CsBiS2 (R-3m)

This crystal was built from CsLaS2 (R-3m) by replacing La by Bi.

PBEsol: plane-wave DFT (VASP), gave the structure
HSE06@PBE: hybrid DFT (GPAW), at the PBEsol geometry
PET-OMAD-S: machine-learned potential, relaxed for itself

Computing times, on virtual CPUs of a shared Intel Xeon server
Method | k-points | One run
PBEsol (VASP) | 8×8×8 | not given
MS2 (VASP) | 8×8×8 | not given
HSE06@PBE (GPAW) | 5×5×5 | 9.5 min on 2 CPUs
PET-OMAD-S | n/a | under 1 s on 1 CPU
One run is the wall time to compute the 4-atom cell from scratch, at fixed geometry with those k-points, plus any analysis of its bands, orbitals and charges, which differs between methods.

Spin-orbit coupling is left out of the properties listed below, though the crystal holds Bi. The formation energy's elemental references include the S8 molecule. The thermal expansion is from quasi-harmonic theory to first order, for the perfect crystal. Against 85 measured crystals, PBEsol's mean coefficient was typically 8% off in insulators and 12% in metals, mostly too low, and one time in ten a quarter off or more. The phonons were computed in supercells, with k-meshes of their own. The learned potential's expansion is only a rough guide: typically 10% off PBEsol's, and at times a third or more. Against 17 measured crystals, PBEsol was typically 15% off along one axis, and one time in ten a third off or more. The c axis is each cell's own axis of highest symmetry.

Trigonal, R-3m (No. 166, hexagonal axes), with a = 4.147 Å, c = 23.907 Å
S 6c (0, 0, 0.2310)
Cs 3a (0, 0, 0)
Bi 3b (0, 0, 1/2)

At 0 K, PBEsol finds no imaginary vibration at the zone centre.

Property | PBEsol | HSE06@PBE | PET-OMAD-S
Band gap (eV) | 1.22 | 1.92 | n/a
Formation energy (eV/atom) | −0.808 | n/a | −0.823
Volume per atom (Å³) | 29.67 | n/a | 29.57
Mean linear thermal expansion coefficient at 300 K (10⁻⁶/K) | 18.3 | n/a | 21.5
Thermal expansion coefficient across the c axis at 300 K (10⁻⁶/K) | 20.1 | n/a | 21.1
Thermal expansion coefficient along the c axis at 300 K (10⁻⁶/K) | 14.6 | n/a | 22.2

In PBEsol the gap is indirect; the valence edge is mainly S p; the conduction edge is mainly Bi p and S s.